Relaxed structures: GeSi3

One point defect at a time was put into GeSi3: Si vacancy (site 9 of 9); Ge vacancy (site 3 of 3). The perfect cell has 24 atoms. Its lattice was held, and the atoms relaxed.

A neutral Si vacancy (site 9 of 9) in GeSi3 (Pm), 24-atom cell, relaxed in r2SCAN (VASP):
23
Lattice="6.7214 -3.883 0.0017 -6.7214 -3.883 -0.0017 -0.0025 -3.883 -9.5049" pbc="T T T"
Si -1.089 -9.637 -8.66
Ge -4.485 -7.766 -8.691
Ge 2.241 -7.766 -8.676
Si -1.089 -5.895 -8.66
Si 1.101 -9.713 -7.861
Si -2.238 -7.766 -7.851
Si 1.101 -5.819 -7.861
Si -2.215 -3.883 -5.886
Si -2.229 -7.766 -5.518
Si -5.622 -5.829 -5.52
Si 1.1 -5.82 -5.518
Si -0.073 -3.883 -4.857
Si -0.007 -7.766 -4.76
Ge 3.397 -5.885 -4.808
Ge -3.325 -5.764 -4.81
Si -3.352 -5.809 -2.371
Si 3.37 -5.84 -2.37
Ge -0.043 -3.883 -2.402
Ge -0.012 -7.766 -2.349
Si -4.46 -3.883 -1.584
Si 2.258 -3.883 -1.611
Si -1.157 -5.83 -1.512
Si -1.157 -1.936 -1.512

A neutral Si vacancy (site 9 of 9) in GeSi3 (Pm), 24-atom cell, relaxed in PBEsol (VASP):
23
Lattice="6.7154 -3.8802 0.0036 -6.7154 -3.8802 -0.0036 -0.005 -3.8802 -9.4984" pbc="T T T"
Ge -4.476 -7.76 -8.676
Ge 2.255 -7.76 -8.683
Si -1.147 -9.724 -8.59
Si -1.147 -5.796 -8.59
Si 1.087 -9.706 -7.86
Si -2.222 -7.76 -7.852
Si 1.087 -5.815 -7.86
Si -2.166 -3.88 -6.002
Si -2.223 -7.76 -5.518
Si -5.601 -5.822 -5.514
Si 1.114 -5.818 -5.51
Si -0.003 -7.76 -4.755
Ge 3.422 -5.905 -4.834
Ge -3.294 -5.735 -4.838
Si -0.069 -3.88 -4.847
Si -3.345 -5.797 -2.388
Si 3.37 -5.844 -2.385
Ge -0.074 -3.88 -2.366
Ge -0.016 -7.76 -2.343
Si -4.458 -3.88 -1.58
Si 2.249 -3.88 -1.638
Si -1.172 -5.845 -1.473
Si -1.172 -1.916 -1.473

A neutral Ge vacancy (site 3 of 3) in GeSi3 (Pm), 24-atom cell, relaxed in r2SCAN (VASP) (doubtful: the cells may differ in a second way, such as a distortion that only some of them made, so their differences needn't come from the stated change):
23
Lattice="6.7214 -3.883 0.0017 -6.7214 -3.883 -0.0017 -0.0025 -3.883 -9.5049" pbc="T T T"
Si -1.245 -9.597 -8.755
Ge -4.483 -7.814 -8.735
Ge 2.247 -7.772 -8.67
Si -1.142 -5.821 -8.627
Si 0.994 -9.724 -8.045
Si 4.53 -7.702 -7.94
Si 1.085 -5.841 -7.867
Si -2.317 -7.65 -7.688
Si 0.344 -9.766 -5.781
Si 4.95 -7.136 -5.725
Si 1.131 -5.915 -5.515
Si -2.437 -7.437 -5.156
Si -0.131 -7.738 -4.689
Ge 3.368 -5.731 -4.652
Si 0.11 -4.007 -4.637
Si -3.239 -6.078 -2.712
Ge 0.057 -7.837 -2.297
Si 3.39 -5.967 -2.282
Ge 0.056 -3.941 -2.281
Si -4.351 -4.116 -1.701
Si -1.165 -5.872 -1.615
Si 2.345 -3.971 -1.584
Si -1.116 -2.006 -1.49

A neutral Ge vacancy (site 3 of 3) in GeSi3 (Pm), 24-atom cell, relaxed in PBEsol (VASP) (doubtful: the cells may differ in a second way, such as a distortion that only some of them made, so their differences needn't come from the stated change):
23
Lattice="6.7154 -3.8802 0.0036 -6.7154 -3.8802 -0.0036 -0.005 -3.8802 -9.4984" pbc="T T T"
Si -1.259 -9.578 -8.742
Ge -4.469 -7.815 -8.738
Ge 2.243 -7.762 -8.672
Si -1.147 -5.829 -8.613
Si 0.992 -9.719 -8.065
Si 4.523 -7.7 -7.94
Si 1.081 -5.835 -7.862
Si -2.319 -7.646 -7.644
Si 0.339 -9.739 -5.795
Si 4.938 -7.117 -5.724
Si 1.127 -5.907 -5.509
Si -2.457 -7.398 -5.118
Si -0.144 -7.722 -4.676
Ge 3.359 -5.712 -4.641
Si 0.114 -3.991 -4.634
Si -3.222 -6.099 -2.76
Ge 0.067 -7.837 -2.281
Si 3.384 -5.979 -2.274
Ge 0.06 -3.941 -2.273
Si -4.329 -4.15 -1.71
Si -1.168 -5.873 -1.616
Si 2.353 -3.971 -1.589
Si -1.118 -2.01 -1.484
